Fe2Co4GePb (P4/mmm)

This crystal was modelled from Fe2Co4GeSi (P4/mmm; itself made from Co2FeSi by substitution) by replacing Si by Pb.

Structure relaxed by PBEsol in the program Quantum ESPRESSO. Also run on that structure: all-electron PBE (FLEUR). Relaxed separately: the machine-learned potential PET-OMat-S.

Computing times, on virtual CPUs of a shared server
Method | k-points | One run
PBEsol (Quantum ESPRESSO) | 10×10×7 | 5.7 min on 16 CPUs
PBE (FLEUR) | 10×10×7 | not given
PET-OMat-S | n/a | under 1 s on 1 CPU
One run is the wall time to compute the 8-atom cell from scratch, at fixed geometry with those k-points, plus any analysis of its bands, orbitals and charges, which differs between methods.

The density of states is a broadened average over interpolated bands, and can be 20% or more from the value at the Fermi level itself. The spins were started parallel, and another order may lie lower.

The crystal is tetragonal (P4/mmm). Its primitive cell in JSON:
{"lattice_angstrom": [[-3.9315, 0.0, 0.0], [0.0, -3.9315, 0.0], [0.0, 0.0, 6.3452]], "species": ["Pb", "Fe", "Fe", "Co", "Co", "Co", "Co", "Ge"], "fractional": [[0.0, 0.0, 0.5], [0.0, 0.0, 0.0], [0.5, 0.5, 0.5], [0.5, 0.0, 0.779], [0.5, 0.0, 0.221], [0.0, 0.5, 0.221], [0.0, 0.5, 0.779], [0.5, 0.5, 0.0]]}

Property | PBEsol | PET-OMat-S | PBE
Formation energy (eV/atom) | 0.082 | 0.085 | n/a
Spin moment per atom (μB) | 1.21 | n/a | 1.19
Volume per atom (Å³) | 12.26 | 12.90 | n/a
Bulk modulus (GPa) | n/a | 145 | n/a
Density of states at E_F (states/eV per atom) | 0.76 | n/a | 0.68

It has no band gap in PBEsol, and the states at the Fermi level are mainly Co d and Fe d.

At 0 K, PET-OMat-S finds no imaginary vibration in a supercell of 64 atoms. In PBEsol it is unstable against its elements.